Zr3CP (R3c)

This crystal was modelled from Zr3CN (R3c; itself made from Zr3N2 by substitution) by replacing N by P.

How was it computed?
The geometry is from PBE (VASP, 520 eV cutoff) under symmetry constraints. Values from the machine-learned potential PET-OMAD-S follow a separate relaxation.

Computing times, on virtual CPUs of a shared server
Method | k-points | One run
PBE (VASP) | 7×7×7 | 5 min on 1 CPU
rSCAN (VASP) | 7×7×7 | 3.7 min on 4 CPUs
PET-OMAD-S | n/a | under 1 s on 1 CPU
One run is the wall time to compute the 10-atom cell from scratch, at fixed geometry with those k-points, plus any analysis of its bands, orbitals and charges, which differs between methods.

The density of states is a broadened average over interpolated bands, and can be 20% or more from the value at the Fermi level itself. The formation energy's elemental references include diamond-cubic C and orthorhombic P. The k-mesh alone can make changes of about 3% in the density of states, so its trend here is hardly resolved.

What does the calculation predict?
Property | Method and value
Formation energy (eV/atom) | PBE gives −0.834, PET-OMAD-S gives −0.898
Volume per atom (Å³) | PBE gives 17.94, PET-OMAD-S gives 17.45
Bulk modulus (GPa) | PET-OMAD-S gives 147
Density of states within 0.4 eV of E_F (states/eV per atom) | PBE gives 0.61

It has no band gap in PBE, and the states at the Fermi level are mainly Zr d.

What is known of its stability?
At 0 K, PET-OMAD-S finds no imaginary vibration in a supercell of 80 atoms.

Where are the atoms?
{"space_group": "R3c (No. 161, hexagonal axes)", "abc_angstrom": [6.139, 6.139, 16.49], "angles": [90, 90, 120], "sites": [["C", "6a", 0, 0, 0.1591], ["P", "6a", 0, 0, 0.3483], ["Zr", "18b", 0.3331, 0.0388, 0.0809]]}